Relaxed structures from a DFT study of Ce on Al's site in AlN (P63mc)

They can include metastable forms and reference structures, such as a clean host or a free molecule. Learned potentials proposed many of the starting structures, and made any amorphous part.

A periodic cell (Al31CeN32, charge +1), relaxed in HSE06:
64
Lattice="7.7677 2.6908 -4.9791 -1.5535 8.0724 -4.9791 7.7677 2.6908 4.9791" pbc="T T T"
N 4.661 9.893 -8.062
N 7.774 9.88 -8.055
Al 3.121 8.966 -7.466
Al 6.21 8.993 -7.472
N 7.761 6.533 -5.658
N 4.689 6.261 -5.559
N 3.166 8.954 -5.575
N 6.207 9.024 -5.579
N 9.339 9.009 -5.576
N 10.849 11.624 -5.576
Ce 7.769 4.483 -5.036
Al 3.124 7.165 -4.986
Al 6.179 7.265 -4.975
Al 9.347 7.254 -4.979
Al 4.67 9.868 -4.964
Al 7.775 9.855 -4.972
Al 10.875 9.865 -4.969
Al 12.373 12.494 -4.979
N 1.575 4.503 -3.086
N 4.664 4.48 -3.072
N 10.865 4.471 -3.077
N 3.113 7.171 -3.095
N 6.219 7.173 -3.072
N 9.297 7.161 -3.083
N 12.382 7.189 -3.09
N 4.655 9.837 -3.086
N 7.773 9.831 -3.09
N 10.873 9.866 -3.071
N 13.945 9.897 -3.09
N 7.763 4.486 -2.833
Al 3.102 3.584 -2.484
Al 1.571 6.288 -2.489
Al 4.658 6.279 -2.494
Al 10.851 6.269 -2.493
Al 3.106 8.948 -2.489
Al 6.214 8.974 -2.484
Al 9.33 8.957 -2.487
Al 12.423 8.971 -2.484
Al 6.174 3.575 -2.391
Al 9.352 3.569 -2.389
Al 7.758 6.318 -2.391
N 1.78 0.765 -0.68
N 13.758 6.156 -0.678
N 3.083 3.572 -0.582
N 4.652 6.283 -0.597
N 10.823 6.256 -0.6
N 9.363 8.925 -0.596
N 6.215 8.996 -0.582
N 6.184 3.594 -0.508
N 9.322 3.586 -0.507
N 7.746 6.3 -0.508
Al 3.202 1.774 0.002
Al 4.626 4.504 0.01
Al 7.755 4.49 0.034
Al 10.887 4.482 0.007
Al 6.179 7.194 0.01
Al 9.323 7.165 0.015
Al 12.333 7.16 0.004
Al 7.831 9.792 0.002
N 10.907 4.496 1.889
N 7.761 4.488 2.019
Al 9.391 3.546 2.415
Al 6.135 3.552 2.419
Al 7.759 6.364 2.419

A periodic cell (Al31CeN32, net moment 1 μB), relaxed in HSE06:
64
Lattice="7.7677 2.6908 -4.9791 -1.5535 8.0724 -4.9791 7.7677 2.6908 4.9791" pbc="T T T"
N 4.66 9.899 -8.065
N 7.774 9.88 -8.054
Al 3.121 8.97 -7.463
Al 6.208 8.997 -7.469
N 7.755 6.61 -5.691
N 4.691 6.259 -5.553
N 3.178 8.951 -5.573
N 6.199 9.045 -5.579
N 9.348 9.014 -5.574
N 10.842 11.606 -5.576
Ce 7.775 4.488 -4.986
Al 3.128 7.163 -4.986
Al 9.331 7.25 -4.987
Al 6.191 7.275 -4.983
Al 7.778 9.85 -4.966
Al 4.665 9.872 -4.953
Al 10.876 9.86 -4.962
Al 12.357 12.503 -4.989
N 1.579 4.504 -3.085
N 4.665 4.48 -3.075
N 10.863 4.467 -3.075
N 3.112 7.169 -3.093
N 6.216 7.176 -3.071
N 9.29 7.16 -3.083
N 12.37 7.196 -3.09
N 4.653 9.831 -3.083
N 7.771 9.823 -3.091
N 10.872 9.867 -3.064
N 13.935 9.903 -3.09
N 7.762 4.488 -2.685
Al 3.102 3.584 -2.483
Al 1.566 6.285 -2.485
Al 4.659 6.277 -2.496
Al 10.844 6.266 -2.493
Al 3.104 8.95 -2.486
Al 6.213 8.976 -2.48
Al 9.327 8.956 -2.484
Al 12.422 8.971 -2.476
Al 6.175 3.578 -2.37
Al 9.347 3.57 -2.369
Al 7.754 6.317 -2.369
N 1.845 0.725 -0.714
N 13.689 6.12 -0.711
N 3.08 3.571 -0.583
N 10.8 6.248 -0.603
N 4.652 6.282 -0.598
N 9.375 8.912 -0.595
N 6.213 9.005 -0.577
N 6.158 3.59 -0.489
N 9.337 3.575 -0.489
N 7.735 6.323 -0.489
Al 3.194 1.762 -0.007
Al 4.611 4.503 0.016
Al 7.751 4.492 0.002
Al 10.89 4.479 0.012
Al 12.327 7.142 -0.008
Al 6.172 7.207 0.017
Al 9.318 7.164 0.024
Al 7.845 9.801 -0.007
N 10.913 4.501 1.886
N 7.756 4.487 1.982
Al 6.136 3.556 2.426
Al 9.383 3.551 2.422
Al 7.755 6.357 2.427

A periodic cell (Al31CeN32, charge -1, net moment 2 μB), relaxed in HSE06:
64
Lattice="7.7677 2.6908 -4.9791 -1.5535 8.0724 -4.9791 7.7677 2.6908 4.9791" pbc="T T T"
N 4.651 9.879 -8.044
N 7.789 9.859 -8.026
Al 6.209 8.991 -7.465
Al 3.106 8.972 -7.448
N 7.741 6.611 -5.716
N 4.656 6.28 -5.563
N 3.153 8.968 -5.558
N 6.193 9.035 -5.577
N 9.363 8.991 -5.56
N 10.877 11.614 -5.561
Ce 7.788 4.47 -4.973
Al 3.095 7.181 -4.979
Al 9.327 7.199 -4.978
Al 6.186 7.255 -4.994
Al 7.787 9.834 -4.979
Al 4.658 9.869 -4.962
Al 10.882 9.862 -4.961
Al 12.412 12.54 -4.978
N 1.585 4.497 -3.094
N 4.671 4.48 -3.083
N 3.115 7.17 -3.084
N 6.222 7.167 -3.083
N 9.304 7.176 -3.065
N 12.372 7.202 -3.104
N 4.664 9.831 -3.094
N 7.768 9.82 -3.107
N 10.864 9.871 -3.061
N 13.93 9.899 -3.104
N 10.889 4.468 -3.049
N 7.771 4.482 -2.668
Al 3.11 3.585 -2.49
Al 1.576 6.27 -2.47
Al 4.665 6.275 -2.504
Al 10.852 6.271 -2.485
Al 3.124 8.953 -2.471
Al 6.217 8.966 -2.49
Al 9.317 8.968 -2.469
Al 12.415 8.976 -2.481
Al 6.188 3.572 -2.388
Al 9.353 3.567 -2.383
Al 7.767 6.308 -2.388
N 1.844 0.73 -0.746
N 13.678 6.134 -0.736
N 3.112 3.594 -0.601
N 4.657 6.279 -0.606
N 10.805 6.262 -0.597
N 9.342 8.929 -0.579
N 6.21 8.959 -0.602
N 6.168 3.585 -0.501
N 9.361 3.564 -0.497
N 7.746 6.317 -0.501
Al 3.144 1.789 0.007
Al 4.628 4.505 0.003
Al 7.766 4.484 -0.029
Al 10.911 4.482 0
Al 6.179 7.191 0.002
Al 9.315 7.176 0.018
Al 12.343 7.159 -0.015
Al 7.787 9.837 0.008
N 10.915 4.506 1.871
N 7.759 4.489 1.951
Al 6.141 3.559 2.415
Al 9.382 3.553 2.409
Al 7.756 6.354 2.416

A periodic cell (Al31CeN32, charge -3, net moment 2 μB), relaxed in HSE06:
64
Lattice="7.7677 2.6908 -4.9791 -1.5535 8.0724 -4.9791 7.7677 2.6908 4.9791" pbc="T T T"
N 4.659 9.87 -8.027
N 7.781 9.865 -8.044
Al 6.216 8.994 -7.455
Al 3.142 8.941 -7.429
N 7.768 6.768 -5.603
N 9.399 9.017 -5.554
N 6.181 9.067 -5.565
N 10.869 11.565 -5.553
N 4.634 6.293 -5.471
N 3.184 8.978 -5.538
Ce 7.751 4.493 -5.291
Al 3.086 7.187 -4.959
Al 7.799 9.837 -4.995
Al 6.176 7.28 -4.945
Al 9.349 7.251 -4.939
Al 10.912 9.842 -4.908
Al 4.668 9.927 -4.932
Al 12.373 12.492 -4.94
N 12.325 7.159 -3.154
N 13.942 9.964 -3.154
N 1.513 4.47 -3.068
N 10.884 4.473 -3.062
N 3.081 7.19 -3.069
N 7.815 9.794 -3.12
N 4.653 9.908 -3.068
N 4.604 4.491 -3.042
N 6.181 7.221 -3.042
N 9.317 7.174 -3.047
N 10.936 9.83 -3.007
N 7.741 4.496 -2.823
Al 3.04 3.556 -2.484
Al 6.176 3.593 -2.461
Al 9.321 3.588 -2.469
Al 1.552 6.25 -2.461
Al 4.637 6.292 -2.497
Al 7.744 6.305 -2.464
Al 10.854 6.264 -2.475
Al 3.132 8.984 -2.46
Al 6.208 9.044 -2.482
Al 9.364 8.951 -2.45
Al 12.61 8.863 -2.391
N 1.937 0.677 -0.74
N 3.076 3.568 -0.595
N 6.166 3.605 -0.576
N 9.378 3.553 -0.595
N 13.552 6.031 -0.62
N 4.66 6.277 -0.606
N 7.726 6.309 -0.578
N 10.77 6.256 -0.585
N 9.352 8.896 -0.559
N 6.214 9.004 -0.593
Al 7.79 4.471 -0.073
Al 3.175 1.775 0.012
Al 4.624 4.487 -0.019
Al 10.913 4.47 -0.015
Al 9.27 7.137 0.046
Al 6.192 7.204 -0.02
Al 12.315 7.155 0.035
Al 7.818 9.817 0.009
N 7.895 4.413 1.781
N 10.958 4.479 1.861
Al 9.417 3.529 2.405
Al 6.18 3.748 2.536
Al 7.609 6.229 2.531

A periodic cell (Al31CeN32, charge -2, net moment 3 μB), relaxed in HSE06:
64
Lattice="7.7677 2.6908 -4.9791 -1.5535 8.0724 -4.9791 7.7677 2.6908 4.9791" pbc="T T T"
N 4.655 9.867 -8.04
N 7.781 9.856 -8.032
Al 6.212 8.981 -7.455
Al 3.114 8.963 -7.442
N 7.752 6.73 -5.654
N 0.393 8.742 -5.679
N 3.188 8.968 -5.555
N 9.379 9.015 -5.559
N 6.19 9.054 -5.57
N 10.862 11.584 -5.559
N 4.659 6.278 -5.529
Ce 7.768 4.482 -5.261
Al 0.059 7.115 -4.959
Al 3.1 7.179 -4.975
Al 9.336 7.242 -4.957
Al 6.18 7.275 -4.952
Al 7.788 9.849 -4.986
Al 4.671 9.902 -4.958
Al 12.375 12.508 -4.956
Al 10.894 9.853 -4.937
N 1.561 4.498 -3.091
N 10.89 4.477 -3.053
N 3.102 7.178 -3.081
N 9.317 7.179 -3.062
N 12.382 7.189 -3.104
N 7.789 9.823 -3.112
N 4.652 9.853 -3.091
N 13.945 9.899 -3.105
N 4.624 4.484 -3.048
N 6.196 7.207 -3.049
N 10.892 9.856 -3.038
N 7.758 4.489 -2.815
Al -0.023 3.625 -2.497
Al 3.063 3.56 -2.466
Al 1.566 6.269 -2.466
Al 4.653 6.282 -2.49
Al 7.754 6.296 -2.45
Al 10.864 6.273 -2.476
Al 3.121 8.963 -2.465
Al 6.216 9.022 -2.465
Al 9.33 8.964 -2.463
Al 6.191 3.589 -2.45
Al 9.325 3.585 -2.444
Al 12.467 8.946 -2.448
N 13.579 6.062 -0.673
N 3.092 3.577 -0.569
N 6.168 3.597 -0.558
N 9.352 3.569 -0.557
N 4.657 6.279 -0.593
N 7.734 6.313 -0.559
N 10.786 6.256 -0.591
N 9.361 8.898 -0.576
N 6.214 8.985 -0.569
Al 3.188 1.771 0.021
Al 4.637 4.495 0.005
Al 7.766 4.486 -0.038
Al 10.899 4.474 -0.007
Al 9.294 7.147 0.021
Al 6.191 7.189 0.004
Al 12.323 7.153 0.027
N 7.78 4.48 1.859
N 10.921 4.487 1.868
Al 6.173 3.587 2.486
Al 9.369 3.557 2.455

A periodic cell (Al31CeN32, charge +1), relaxed in DD-RSH-CAM:
64
Lattice="7.7677 2.6908 -4.9791 -1.5535 8.0724 -4.9791 7.7677 2.6908 4.9791" pbc="T T T"
N 4.66 9.892 -8.062
N 7.774 9.879 -8.055
Al 3.121 8.965 -7.466
Al 6.209 8.993 -7.472
N 7.762 6.529 -5.656
N 4.689 6.261 -5.56
N 3.165 8.954 -5.575
N 6.207 9.024 -5.579
N 9.339 9.009 -5.575
N 10.848 11.624 -5.575
Ce 7.768 4.483 -5.033
Al 3.124 7.164 -4.984
Al 6.179 7.265 -4.976
Al 9.347 7.256 -4.979
Al 4.669 9.867 -4.964
Al 7.774 9.857 -4.971
Al 10.874 9.866 -4.97
Al 12.371 12.493 -4.979
N 1.574 4.503 -3.086
N 4.663 4.48 -3.073
N 10.866 4.471 -3.076
N 3.114 7.171 -3.094
N 6.219 7.174 -3.073
N 9.298 7.162 -3.083
N 12.384 7.188 -3.089
N 4.654 9.838 -3.086
N 7.774 9.832 -3.09
N 10.873 9.866 -3.071
N 13.947 9.897 -3.089
N 7.762 4.487 -2.836
Al 3.102 3.583 -2.485
Al 1.571 6.288 -2.488
Al 4.658 6.279 -2.494
Al 10.851 6.269 -2.492
Al 3.106 8.948 -2.488
Al 6.215 8.975 -2.485
Al 9.331 8.958 -2.487
Al 12.423 8.971 -2.485
Al 6.173 3.574 -2.391
Al 9.352 3.569 -2.389
Al 7.758 6.319 -2.391
N 1.775 0.768 -0.677
N 13.761 6.157 -0.677
N 3.084 3.573 -0.583
N 4.652 6.282 -0.596
N 10.823 6.256 -0.599
N 9.362 8.926 -0.596
N 6.214 8.995 -0.583
N 6.184 3.593 -0.51
N 9.322 3.586 -0.51
N 7.747 6.3 -0.51
Al 3.202 1.774 0.002
Al 4.628 4.503 0.01
Al 7.755 4.49 0.032
Al 10.885 4.482 0.008
Al 6.181 7.193 0.011
Al 9.323 7.166 0.015
Al 12.332 7.159 0.003
Al 7.831 9.792 0.002
N 10.906 4.495 1.889
N 7.761 4.488 2.016
Al 9.391 3.546 2.417
Al 6.135 3.551 2.42
Al 7.759 6.364 2.42

A periodic cell (Al31CeN32, net moment 1 μB), relaxed in DD-RSH-CAM:
64
Lattice="7.7677 2.6908 -4.9791 -1.5535 8.0724 -4.9791 7.7677 2.6908 4.9791" pbc="T T T"
N 4.657 9.895 -8.06
N 7.772 9.882 -8.055
Al 3.119 8.969 -7.46
Al 6.207 8.997 -7.469
N 7.755 6.603 -5.689
N 4.681 6.265 -5.555
N 3.178 8.954 -5.571
N 6.199 9.04 -5.578
N 9.35 9.012 -5.572
N 10.85 11.61 -5.572
Ce 7.772 4.481 -4.985
Al 3.12 7.166 -4.985
Al 9.325 7.248 -4.988
Al 6.191 7.268 -4.989
Al 7.778 9.847 -4.969
Al 4.667 9.87 -4.954
Al 10.875 9.864 -4.966
Al 12.366 12.514 -4.988
N 1.577 4.505 -3.085
N 4.664 4.479 -3.074
N 10.861 4.47 -3.076
N 3.11 7.172 -3.093
N 6.218 7.172 -3.074
N 9.293 7.161 -3.081
N 12.371 7.197 -3.091
N 4.654 9.832 -3.085
N 7.77 9.82 -3.095
N 10.868 9.868 -3.067
N 13.933 9.902 -3.091
N 7.758 4.488 -2.685
Al 3.101 3.585 -2.483
Al 1.566 6.286 -2.483
Al 4.658 6.277 -2.499
Al 10.845 6.268 -2.49
Al 3.104 8.952 -2.483
Al 6.211 8.972 -2.483
Al 9.325 8.956 -2.482
Al 12.418 8.973 -2.477
Al 6.174 3.576 -2.366
Al 9.345 3.572 -2.364
Al 7.756 6.316 -2.366
N 1.846 0.726 -0.721
N 13.692 6.124 -0.71
N 3.081 3.573 -0.582
N 4.651 6.282 -0.599
N 10.804 6.253 -0.599
N 9.368 8.912 -0.592
N 6.212 8.996 -0.582
N 6.159 3.587 -0.488
N 9.342 3.573 -0.486
N 7.739 6.324 -0.488
Al 3.192 1.759 -0.01
Al 4.615 4.503 0.017
Al 7.753 4.491 -0.002
Al 10.895 4.482 0.01
Al 12.334 7.146 -0.01
Al 6.173 7.202 0.017
Al 9.32 7.165 0.025
Al 7.839 9.806 -0.01
N 10.914 4.502 1.884
N 7.76 4.487 1.981
Al 9.39 3.546 2.418
Al 6.134 3.557 2.43
Al 7.753 6.36 2.43

A periodic cell (Al31CeN32, charge -1, net moment 2 μB), relaxed in DD-RSH-CAM:
64
Lattice="7.7677 2.6908 -4.9791 -1.5535 8.0724 -4.9791 7.7677 2.6908 4.9791" pbc="T T T"
N 4.646 9.882 -8.055
N 7.76 9.889 -8.066
Al 3.111 8.969 -7.462
Al 6.198 8.99 -7.473
N 7.725 6.573 -5.72
N 4.654 6.281 -5.571
N 3.184 8.956 -5.57
N 6.202 9.034 -5.581
N 9.348 8.989 -5.577
N 10.873 11.627 -5.576
Al 3.11 7.172 -4.985
Al 6.192 7.237 -5.011
Al 9.29 7.195 -4.999
Al 7.784 9.828 -4.966
Al 4.671 9.868 -4.952
Al 10.871 9.869 -4.978
Al 12.408 12.579 -4.996
Ce 7.903 4.411 -4.816
N 1.573 4.504 -3.087
N 4.669 4.483 -3.087
N 10.853 4.479 -3.086
N 3.103 7.176 -3.09
N 6.218 7.164 -3.089
N 9.297 7.178 -3.079
N 12.37 7.208 -3.103
N 4.654 9.838 -3.087
N 7.763 9.815 -3.1
N 10.86 9.873 -3.077
N 13.923 9.898 -3.104
Al 3.104 3.594 -2.494
N 7.754 4.491 -2.513
Al 1.557 6.281 -2.487
Al 4.66 6.276 -2.508
Al 10.848 6.28 -2.494
Al 3.108 8.963 -2.484
Al 6.206 8.965 -2.495
Al 9.322 8.966 -2.481
Al 12.409 8.978 -2.486
Al 6.164 3.565 -2.361
Al 7.758 6.332 -2.36
Al 9.358 3.565 -2.339
N 1.894 0.703 -0.765
N 13.704 6.171 -0.737
N 3.09 3.582 -0.598
N 4.646 6.282 -0.61
N 10.808 6.256 -0.603
N 9.366 8.911 -0.59
N 6.21 8.974 -0.604
N 6.14 3.575 -0.484
N 9.379 3.553 -0.471
N 7.741 6.345 -0.484
Al 7.758 4.488 -0.075
Al 3.198 1.769 -0.031
Al 4.611 4.505 0.011
Al 10.917 4.488 0.013
Al 6.169 7.202 0.01
Al 9.323 7.166 0.027
Al 12.361 7.163 -0.031
Al 7.823 9.803 -0.033
N 7.768 4.483 1.915
N 10.917 4.513 1.878
Al 6.158 3.582 2.429
Al 9.378 3.555 2.4
Al 7.743 6.329 2.425

A periodic cell (Al31CeN32, charge -2, net moment 3 μB), relaxed in DD-RSH-CAM:
64
Lattice="7.7677 2.6908 -4.9791 -1.5535 8.0724 -4.9791 7.7677 2.6908 4.9791" pbc="T T T"
N 4.655 9.871 -8.042
N 7.782 9.858 -8.038
Al 6.212 8.985 -7.459
Al 3.118 8.964 -7.441
N 7.762 6.753 -5.668
N 0.413 8.741 -5.699
N 3.197 8.967 -5.556
N 9.384 9.019 -5.562
N 6.189 9.058 -5.573
N 10.857 11.575 -5.559
N 4.663 6.276 -5.523
Ce 7.755 4.475 -5.279
Al 0.066 7.125 -4.967
Al 3.103 7.177 -4.975
Al 6.191 7.279 -4.958
Al 9.334 7.255 -4.957
Al 7.79 9.846 -4.989
Al 4.675 9.9 -4.955
Al 12.361 12.503 -4.956
Al 10.894 9.852 -4.936
N 1.561 4.495 -3.089
N 10.889 4.476 -3.055
N 3.101 7.179 -3.083
N 6.198 7.209 -3.051
N 9.315 7.176 -3.064
N 12.384 7.186 -3.103
N 7.791 9.816 -3.116
N 4.654 9.855 -3.089
N 13.942 9.903 -3.107
N 4.628 4.487 -3.05
N 10.894 9.854 -3.035
N 7.755 4.489 -2.782
Al -0.03 3.635 -2.496
Al 3.069 3.563 -2.471
Al 1.566 6.27 -2.467
Al 4.654 6.285 -2.492
Al 10.862 6.272 -2.477
Al 3.122 8.964 -2.465
Al 6.216 9.024 -2.464
Al 9.332 8.96 -2.461
Al 6.195 3.591 -2.441
Al 9.32 3.588 -2.44
Al 7.753 6.292 -2.445
Al 12.471 8.942 -2.445
N 13.541 6.041 -0.673
N 3.084 3.571 -0.572
N 9.356 3.565 -0.551
N 4.655 6.278 -0.595
N 7.731 6.32 -0.551
N 10.772 6.254 -0.593
N 9.362 8.897 -0.575
N 6.213 8.992 -0.567
N 6.163 3.595 -0.546
Al 3.199 1.762 0.018
Al 4.633 4.494 0.009
Al 7.767 4.487 -0.039
Al 10.899 4.474 -0.006
Al 9.291 7.149 0.023
Al 12.31 7.145 0.024
Al 6.187 7.192 0.006
N 7.793 4.483 1.864
N 10.922 4.489 1.869
Al 9.38 3.544 2.446
Al 6.171 3.587 2.502

A periodic cell (Al31CeN32, charge -3, net moment 2 μB), relaxed in DD-RSH-CAM:
64
Lattice="7.7677 2.6908 -4.9791 -1.5535 8.0724 -4.9791 7.7677 2.6908 4.9791" pbc="T T T"
N 4.661 9.873 -8.03
N 7.781 9.868 -8.048
Al 6.215 8.998 -7.458
Al 3.146 8.94 -7.432
N 7.766 6.787 -5.617
N 9.4 9.021 -5.557
N 6.18 9.072 -5.567
N 10.866 11.562 -5.556
N 4.637 6.29 -5.467
N 3.188 8.975 -5.541
Ce 7.747 4.489 -5.296
Al 3.09 7.184 -4.961
Al 7.8 9.836 -4.994
Al 6.18 7.286 -4.947
Al 9.344 7.257 -4.945
Al 10.911 9.842 -4.91
Al 4.667 9.925 -4.932
Al 12.364 12.493 -4.943
N 12.321 7.153 -3.154
N 13.943 9.969 -3.155
N 1.521 4.473 -3.069
N 10.88 4.471 -3.066
N 3.083 7.189 -3.073
N 9.313 7.171 -3.053
N 7.817 9.795 -3.12
N 4.653 9.899 -3.07
N 4.609 4.491 -3.041
N 6.183 7.22 -3.042
N 10.935 9.83 -3.009
N 7.746 4.493 -2.794
Al 3.045 3.556 -2.484
Al 6.182 3.592 -2.452
Al 9.321 3.586 -2.457
Al 1.554 6.252 -2.463
Al 4.637 6.293 -2.496
Al 7.745 6.301 -2.456
Al 10.849 6.263 -2.478
Al 9.365 8.948 -2.453
Al 3.129 8.982 -2.461
Al 6.21 9.044 -2.48
Al 12.622 8.855 -2.388
N 1.941 0.679 -0.746
N 3.073 3.565 -0.596
N 6.164 3.604 -0.566
N 9.38 3.552 -0.587
N 13.524 6.023 -0.626
N 4.66 6.277 -0.605
N 7.724 6.314 -0.57
N 10.759 6.256 -0.588
N 9.353 8.898 -0.562
N 6.213 9.009 -0.592
Al 7.791 4.473 -0.068
Al 3.183 1.77 0.007
Al 4.622 4.487 -0.016
Al 10.915 4.471 -0.013
Al 9.267 7.141 0.047
Al 12.303 7.15 0.035
Al 6.19 7.207 -0.017
Al 7.823 9.819 0.003
N 7.907 4.416 1.786
N 10.96 4.478 1.861
Al 9.422 3.526 2.402
Al 6.173 3.739 2.54
Al 7.609 6.239 2.532

A periodic cell (Al31CeN32, charge -1, net moment 2 μB), relaxed in HSE06:
64
Lattice="7.7677 2.6908 -4.9791 -1.5535 8.0724 -4.9791 7.7677 2.6908 4.9791" pbc="T T T"
N 7.774 9.877 -8.051
N 4.643 9.877 -8.048
Al 3.107 8.968 -7.456
Al 6.201 8.992 -7.472
N 7.726 6.57 -5.724
N 4.643 6.287 -5.566
N 3.165 8.963 -5.564
N 6.201 9.027 -5.577
N 9.352 8.986 -5.569
N 10.882 11.631 -5.568
Al 3.096 7.179 -4.98
Al 6.187 7.231 -5.001
Al 9.305 7.188 -4.99
Al 7.785 9.828 -4.967
Al 4.666 9.864 -4.956
Al 10.878 9.867 -4.973
Al 12.423 12.571 -4.988
Ce 7.847 4.439 -4.877
N 1.58 4.501 -3.089
N 4.669 4.482 -3.083
N 10.865 4.473 -3.074
N 3.11 7.174 -3.085
N 6.219 7.166 -3.086
N 9.3 7.181 -3.072
N 12.37 7.207 -3.1
N 4.659 9.835 -3.088
N 7.763 9.817 -3.098
N 10.856 9.874 -3.073
N 13.924 9.897 -3.101
N 7.77 4.48 -2.553
Al 3.108 3.593 -2.488
Al 1.566 6.276 -2.48
Al 4.665 6.275 -2.503
Al 10.847 6.277 -2.492
Al 3.115 8.96 -2.478
Al 6.209 8.961 -2.491
Al 9.319 8.967 -2.475
Al 12.406 8.981 -2.482
Al 6.171 3.565 -2.376
Al 9.367 3.558 -2.352
Al 7.762 6.322 -2.378
N 1.867 0.721 -0.751
N 13.707 6.174 -0.742
N 3.103 3.591 -0.598
N 4.651 6.28 -0.608
N 10.815 6.261 -0.598
N 9.349 8.924 -0.584
N 6.208 8.957 -0.605
N 6.146 3.573 -0.492
N 9.383 3.553 -0.48
N 7.746 6.34 -0.493
Al 7.764 4.485 -0.092
Al 3.177 1.785 -0.018
Al 4.619 4.507 0.01
Al 10.919 4.489 0.012
Al 6.172 7.193 0.008
Al 9.322 7.173 0.022
Al 12.362 7.171 -0.02
Al 7.798 9.816 -0.017
N 7.765 4.485 1.916
N 10.915 4.511 1.881
Al 6.157 3.578 2.413
Al 9.373 3.557 2.4
Al 7.748 6.332 2.411

A periodic cell (Al31CeN32, charge -1, net moment 2 μB), relaxed in DD-RSH-CAM:
64
Lattice="7.7677 2.6908 -4.9791 -1.5535 8.0724 -4.9791 7.7677 2.6908 4.9791" pbc="T T T"
N 4.635 9.862 -8.015
N 7.797 9.856 -8.011
Al 3.103 8.957 -7.451
Al 6.208 8.994 -7.466
N 7.75 6.648 -5.738
N 4.652 6.282 -5.567
N 3.168 8.954 -5.558
N 6.199 9.045 -5.573
N 9.373 9.016 -5.565
N 10.906 11.643 -5.556
Al 3.088 7.172 -4.978
Al 6.185 7.261 -5.016
Al 9.321 7.251 -4.999
Al 7.79 9.841 -4.974
Al 4.662 9.869 -4.961
Al 10.894 9.887 -4.964
Al 12.5 12.586 -4.964
Ce 7.797 4.486 -4.938
N 1.591 4.501 -3.097
N 4.669 4.471 -3.08
N 10.87 4.467 -3.067
N 6.224 7.139 -3.11
N 3.119 7.174 -3.083
N 9.289 7.159 -3.085
N 12.366 7.198 -3.106
N 4.661 9.836 -3.095
N 7.763 9.819 -3.105
N 10.855 9.86 -3.063
N 13.925 9.896 -3.107
N 7.775 4.471 -2.626
Al 3.106 3.579 -2.489
Al 1.58 6.275 -2.477
Al 4.665 6.267 -2.507
Al 10.847 6.269 -2.492
Al 6.211 8.941 -2.512
Al 3.127 8.96 -2.462
Al 9.307 8.961 -2.468
Al 12.41 8.973 -2.485
Al 9.362 3.547 -2.353
Al 6.184 3.553 -2.378
Al 7.756 6.307 -2.369
N 1.863 0.752 -0.743
N 13.681 6.173 -0.742
N 6.21 8.887 -0.651
N 3.081 3.579 -0.586
N 4.645 6.264 -0.61
N 10.799 6.266 -0.604
N 9.319 8.939 -0.578
N 6.155 3.583 -0.494
N 9.376 3.566 -0.48
N 7.747 6.307 -0.492
Al 3.19 1.767 -0.007
Al 4.614 4.498 0.008
Al 7.769 4.477 -0.041
Al 10.93 4.49 0.008
Al 6.172 7.168 0
Al 9.31 7.183 0.018
Al 12.337 7.162 -0.021
Al 7.718 9.851 0.008
N 7.763 4.492 1.948
N 10.914 4.503 1.878
Al 6.147 3.569 2.418
Al 9.38 3.554 2.412
Al 7.756 6.359 2.406
